Computed properties of Hf2TiVO8 (P-1)

This crystal was modelled from Ti3VO8 (C2/m; itself made from TiO2 by substitution) by replacing 66.7% of the Ti by Hf in an ordered pattern.

Method
PBEsol: plane-wave DFT, gave the structure
PET-OMat-S: machine-learned potential, relaxed for itself

Computing times, on virtual CPUs of a shared Intel Xeon (Granite Rapids) server
Method | k-points | One run
PBEsol | 6×6×6 | 2.5 min on 4 CPUs
HSE06+D3(BJ)-ATM | 3×3×4 | 7.1 min on 4 CPUs
PET-OMat-S | n/a | under 1 s on 1 CPU
One run is the wall time to compute the 12-atom cell from scratch, at fixed geometry with those k-points, plus any analysis of its bands, orbitals and charges, which differs between methods.

PBEsol often misses the gap of magnetic compounds like this one. Bulk Hf2TiVO8 was computed with parallel spins. At its relaxed geometry under PBEsol, the lower of two antiparallel starts ends about 30 meV per magnetic atom higher, and no other order was tried.

Structure
The crystal is triclinic (P-1). Its primitive cell in extended XYZ format, in Å:
12
Lattice="4.662 -3.0716 -0.0052 4.6507 3.0541 -0.0066 -0.0057 -0.0011 4.7134" pbc="T T T"
O 3.242 0.075 3.337
O 3.752 1.414 0.95
O 5.555 -1.433 3.752
O 1.38 0.074 1.513
O 7.927 -0.093 3.189
O 3.727 -1.438 0.849
O 5.58 1.42 3.853
O 6.065 -0.093 1.364
Ti 2.322 1.527 2.353
Hf 0 0 0
Hf 2.328 -1.536 2.354
V 4.656 -0.009 -0.006

Stability
At 0 K, PET-OMat-S finds it unstable, with imaginary vibration at the zone centre (down to 164i cm⁻¹). Its PBEsol energy of mixing from Ti3VO8 and Hf3VO8 in the C2/m structure is +5 meV/atom.

Properties
Formation energy (eV/atom): PBEsol gives −3.083
Spin moment per atom (μB): PBEsol gives 0.08
Volume per atom (Å³): PBEsol gives 11.20, PET-OMat-S gives 11.59
Bulk modulus (GPa): PET-OMat-S gives 207

It has no band gap in PBEsol, and the states at the Fermi level are mainly V d.